Computed properties of VSnTaS6 (Cm)

This crystal was modelled from VSnPtS6 (Cm; itself made from SnS2 by substitution) by replacing Pt by Ta.

We optimised the atoms and lattice with plane-wave r2SCAN+D3(BJ) in VASP, keeping the symmetry. For comparison we relaxed it with rev-vdW-DF2 (VASP).

Computing times, on virtual CPUs of a shared Intel Xeon server
Method | k-points | One run
r2SCAN+D3(BJ) (VASP) | 8×8×4 | not given
rev-vdW-DF2 (VASP) | 8×8×4 | not given
HSE06+D3(BJ) (VASP) | 5×5×2 | not given
PBEsol+DMFT (w2dynamics) | 10×10×4 | 18 min on 8 CPUs
One run is the wall time to compute the 9-atom cell from scratch, at fixed geometry with those k-points, plus any analysis of its bands, orbitals and charges, which differs between methods. DMFT's k-points and times are for primitive cells, which can have fewer atoms, and one run covers its bands and all the iterations of its loop.

r2SCAN+D3(BJ) tends to overstate a metal's moments. The formation energy's elemental references include the S8 molecule. The density of states is a broadened average over interpolated bands, and can be 20% or more from the value at the Fermi level itself. The spins were started parallel, and another order may lie lower.

The crystal is monoclinic (Cm). Its primitive cell in extended XYZ format, in Å:
9
Lattice="0 -3.479 0 -6.624 1.7395 -0.1648 2.3023 0 -7.9925" pbc="T T T"
S 1.499 -1.739 -6.465
S -0.764 0 -4.375
S -3.744 -1.739 -4.032
S -5.792 0 -1.649
S -2.142 0 -1.039
S -2.027 -1.739 -6.967
V -2.968 0 -5.492
Sn -1.566 -1.739 -2.758
Ta -4.106 -1.739 -8.01

Property | r2SCAN+D3(BJ) | rev-vdW-DF2
Formation energy (eV/atom) | −0.966 | −0.869
Spin moment per atom (μB) | 0.22 | 0.11
Volume per atom (Å³) | 20.61 | 20.03
Density of states at E_F (states/eV per atom) | 0.15 | 0.41

It has no band gap in r2SCAN+D3(BJ), and the states at the Fermi level are mainly V d and S p. Dynamical mean-field theory (PBEsol+DMFT in w2dynamics; U = 4.9 eV and J = 0.64 eV on V d; a static U of 3 eV on S p) describes the paramagnet at 600 K. Such results depend on U and J, and some true Mott insulators stay metals. The paramagnet is a bad metal, in which d electrons of V scatter too strongly to form quasiparticles, so it has no mass enhancement. It has unscreened d moments of up to 1.7 μB.